Relaxed structures: HfMoN2

One point defect at a time was put into HfMoN2: N vacancy; Hf-on-Mo antisite. The perfect cell has 36 atoms. Its lattice was held, and the atoms relaxed.

A neutral N vacancy in HfMoN2 (P-6m2), 36-atom cell, relaxed in PBEsol:
{"group": "R3m", "cell": {"a": 8.926, "c": 16.543}, "sites": [["Hf", "9b", 0.2211, 0.1105, 0.6712], ["Hf", "9b", 0.2216, 0.4431, 0.9989], ["Hf", "9b", 0.2221, 0.4443, 0.6651], ["Mo", "9b", 0.1013, 0.5507, 0.499], ["Mo", "9b", 0.1097, 0.2193, 0.501], ["Mo", "9b", 0.111, 0.5555, 0.833], ["N", "3a", 0, 0, 0.086], ["N", "3a", 0, 0, 0.246], ["N", "3a", 0, 0, 0.4219], ["N", "3a", 0, 0, 0.5796], ["N", "3a", 0, 0, 0.9036], ["N", "18c", 0.0032, 0.3339, 0.0881], ["N", "18c", 0.0066, 0.3389, 0.2459]]}

A neutral Hf-on-Mo antisite in HfMoN2 (P-6m2), 36-atom cell, relaxed in PBEsol:
{"group": "R3m", "cell": {"a": 8.926, "c": 16.543}, "sites": [["Hf", "3a", 0, 0, 0.6111], ["Hf", "9b", 0.1102, 0.5551, 0.7778], ["Hf", "9b", 0.1103, 0.5552, 0.1116], ["Hf", "9b", 0.1107, 0.5554, 0.444], ["Mo", "3a", 0, 0, 0.278], ["Mo", "3a", 0, 0, 0.9441], ["Mo", "18c", 0.0027, 0.3391, 0.6112], ["N", "9b", 0.2187, 0.4375, 0.1985], ["N", "9b", 0.2188, 0.4376, 0.3571], ["N", "9b", 0.2202, 0.1101, 0.1987], ["N", "9b", 0.2202, 0.1101, 0.3569], ["N", "9b", 0.2208, 0.1104, 0.8652], ["N", "9b", 0.2208, 0.1104, 0.0232]]}
